Relaxed structures: Pd3In7

In Pd3In7, one Pd atom in 12 was replaced by Mg, Ga or As. All runs used one cell of 40 atoms, in which the atoms and the lattice relaxed.

Mg substituting for Pd in Pd3In7 (Im-3m), 1 in 12, relaxed in r2SCAN:
{"group": "P4mm", "cell": {"a": 9.549, "c": 9.543}, "sites": [["In", "2c", 0, 0.5, 0.2498], ["In", "2c", 0, 0.5, 0.7515], ["In", "4d", 0.1624, 0.1624, 0.8335], ["In", "4d", 0.1676, 0.1676, 0.1522], ["In", "4d", 0.3373, 0.3373, 0.3387], ["In", "4d", 0.3394, 0.3394, 0.6629], ["In", "4e", 0, 0.2601, 0.5175], ["In", "4f", 0.2511, 0.5, 0.0001], ["Mg", "1a", 0, 0, 0.3509], ["Pd", "1a", 0, 0, 0.6388], ["Pd", "1b", 0.5, 0.5, 0.1542], ["Pd", "1b", 0.5, 0.5, 0.8495], ["Pd", "4e", 0, 0.3491, 0.9967], ["Pd", "4f", 0.1539, 0.5, 0.4995]]}

Mg substituting for Pd in Pd3In7 (Im-3m), 1 in 12, relaxed in PBEsol:
{"group": "P4mm", "cell": {"a": 9.474, "c": 9.483}, "sites": [["In", "2c", 0, 0.5, 0.2499], ["In", "2c", 0, 0.5, 0.7511], ["In", "4d", 0.1626, 0.1626, 0.8335], ["In", "4d", 0.1682, 0.1682, 0.1521], ["In", "4d", 0.3371, 0.3371, 0.3389], ["In", "4d", 0.3393, 0.3393, 0.6632], ["In", "4e", 0, 0.2593, 0.517], ["In", "4f", 0.2511, 0.5, 0.0001], ["Mg", "1a", 0, 0, 0.3495], ["Pd", "1a", 0, 0, 0.6397], ["Pd", "1b", 0.5, 0.5, 0.1542], ["Pd", "1b", 0.5, 0.5, 0.8499], ["Pd", "4e", 0, 0.3494, 0.9967], ["Pd", "4f", 0.1537, 0.5, 0.4997]]}

Mg substituting for Pd in Pd3In7 (Im-3m), 1 in 12, relaxed in HSE06:
{"group": "P4mm", "cell": {"a": 9.551, "c": 9.555}, "sites": [["In", "2c", 0, 0.5, 0.2499], ["In", "2c", 0, 0.5, 0.7518], ["In", "4d", 0.1623, 0.1623, 0.8333], ["In", "4d", 0.1679, 0.1679, 0.1515], ["In", "4d", 0.3373, 0.3373, 0.3393], ["In", "4d", 0.3396, 0.3396, 0.663], ["In", "4e", 0, 0.2601, 0.5178], ["In", "4f", 0.2511, 0.5, 0.9998], ["Mg", "1a", 0, 0, 0.3504], ["Pd", "1a", 0, 0, 0.6369], ["Pd", "1b", 0.5, 0.5, 0.1541], ["Pd", "1b", 0.5, 0.5, 0.8502], ["Pd", "4e", 0, 0.3495, 0.9967], ["Pd", "4f", 0.1533, 0.5, 0.4999]]}

Ga substituting for Pd in Pd3In7 (Im-3m), 1 in 12, relaxed in r2SCAN:
{"group": "P4mm", "cell": {"a": 9.537, "c": 9.513}, "sites": [["Ga", "1a", 0, 0, 0.3443], ["In", "2c", 0, 0.5, 0.2494], ["In", "2c", 0, 0.5, 0.753], ["In", "4d", 0.1618, 0.1618, 0.8328], ["In", "4d", 0.1688, 0.1688, 0.1559], ["In", "4d", 0.3385, 0.3385, 0.34], ["In", "4d", 0.3395, 0.3395, 0.6639], ["In", "4e", 0, 0.2589, 0.5124], ["In", "4f", 0.251, 0.5, 0.9996], ["Pd", "1a", 0, 0, 0.6326], ["Pd", "1b", 0.5, 0.5, 0.1544], ["Pd", "1b", 0.5, 0.5, 0.8501], ["Pd", "4e", 0, 0.3469, 0.9989], ["Pd", "4f", 0.1534, 0.5, 0.5]]}

Ga substituting for Pd in Pd3In7 (Im-3m), 1 in 12, relaxed in PBEsol:
{"group": "P4mm", "cell": {"a": 9.464, "c": 9.444}, "sites": [["Ga", "1a", 0, 0, 0.3446], ["In", "2c", 0, 0.5, 0.2495], ["In", "2c", 0, 0.5, 0.7525], ["In", "4d", 0.1619, 0.1619, 0.8327], ["In", "4d", 0.169, 0.169, 0.156], ["In", "4d", 0.3383, 0.3383, 0.3402], ["In", "4d", 0.3394, 0.3394, 0.6643], ["In", "4e", 0, 0.2582, 0.5112], ["In", "4f", 0.2509, 0.5, 0.9996], ["Pd", "1a", 0, 0, 0.634], ["Pd", "1b", 0.5, 0.5, 0.1544], ["Pd", "1b", 0.5, 0.5, 0.8506], ["Pd", "4e", 0, 0.3473, 0.9988], ["Pd", "4f", 0.1531, 0.5, 0.5003]]}

Ga substituting for Pd in Pd3In7 (Im-3m), 1 in 12, relaxed in HSE06:
{"group": "P4mm", "cell": {"a": 9.543, "c": 9.517}, "sites": [["Ga", "1a", 0, 0, 0.3452], ["In", "2c", 0, 0.5, 0.2494], ["In", "2c", 0, 0.5, 0.7531], ["In", "4d", 0.1617, 0.1617, 0.8327], ["In", "4d", 0.169, 0.169, 0.1557], ["In", "4d", 0.3386, 0.3386, 0.3404], ["In", "4d", 0.3396, 0.3396, 0.664], ["In", "4e", 0, 0.2592, 0.5122], ["In", "4f", 0.251, 0.5, 0.9995], ["Pd", "1a", 0, 0, 0.6311], ["Pd", "1b", 0.5, 0.5, 0.1541], ["Pd", "1b", 0.5, 0.5, 0.8506], ["Pd", "4e", 0, 0.3473, 0.9989], ["Pd", "4f", 0.1529, 0.5, 0.5003]]}

As substituting for Pd in Pd3In7 (Im-3m), 1 in 12, relaxed in r2SCAN:
{"group": "P4mm", "cell": {"a": 9.501, "c": 9.672}, "sites": [["As", "1a", 0, 0, 0.3102], ["In", "2c", 0, 0.5, 0.2504], ["In", "2c", 0, 0.5, 0.7519], ["In", "4d", 0.1638, 0.1638, 0.836], ["In", "4d", 0.1731, 0.1731, 0.1487], ["In", "4d", 0.3378, 0.3378, 0.341], ["In", "4d", 0.3395, 0.3395, 0.6629], ["In", "4e", 0, 0.2509, 0.5216], ["In", "4f", 0.2521, 0.5, 0.9982], ["Pd", "1a", 0, 0, 0.66], ["Pd", "1b", 0.5, 0.5, 0.1547], ["Pd", "1b", 0.5, 0.5, 0.849], ["Pd", "4e", 0, 0.3497, 0.9976], ["Pd", "4f", 0.1519, 0.5, 0.4995]]}

As substituting for Pd in Pd3In7 (Im-3m), 1 in 12, relaxed in PBEsol:
{"group": "P4mm", "cell": {"a": 9.437, "c": 9.579}, "sites": [["As", "1a", 0, 0, 0.3205], ["In", "2c", 0, 0.5, 0.25], ["In", "2c", 0, 0.5, 0.7516], ["In", "4d", 0.1639, 0.1639, 0.8353], ["In", "4d", 0.1721, 0.1721, 0.1499], ["In", "4d", 0.3377, 0.3377, 0.3402], ["In", "4d", 0.3395, 0.3395, 0.6629], ["In", "4e", 0, 0.252, 0.5201], ["In", "4f", 0.252, 0.5, 0.9984], ["Pd", "1a", 0, 0, 0.6579], ["Pd", "1b", 0.5, 0.5, 0.1543], ["Pd", "1b", 0.5, 0.5, 0.8492], ["Pd", "4e", 0, 0.3497, 0.9975], ["Pd", "4f", 0.1519, 0.5, 0.4994]]}

As substituting for Pd in Pd3In7 (Im-3m), 1 in 12, relaxed in HSE06:
{"group": "P4mm", "cell": {"a": 9.509, "c": 9.665}, "sites": [["As", "1a", 0, 0, 0.313], ["In", "2c", 0, 0.5, 0.2502], ["In", "2c", 0, 0.5, 0.7521], ["In", "4d", 0.1635, 0.1635, 0.8356], ["In", "4d", 0.1724, 0.1724, 0.1491], ["In", "4d", 0.3379, 0.3379, 0.341], ["In", "4d", 0.3397, 0.3397, 0.6632], ["In", "4e", 0, 0.2513, 0.5211], ["In", "4f", 0.2519, 0.5, 0.9978], ["Pd", "1a", 0, 0, 0.6585], ["Pd", "1b", 0.5, 0.5, 0.1542], ["Pd", "1b", 0.5, 0.5, 0.8497], ["Pd", "4e", 0, 0.3499, 0.9975], ["Pd", "4f", 0.1516, 0.5, 0.4997]]}
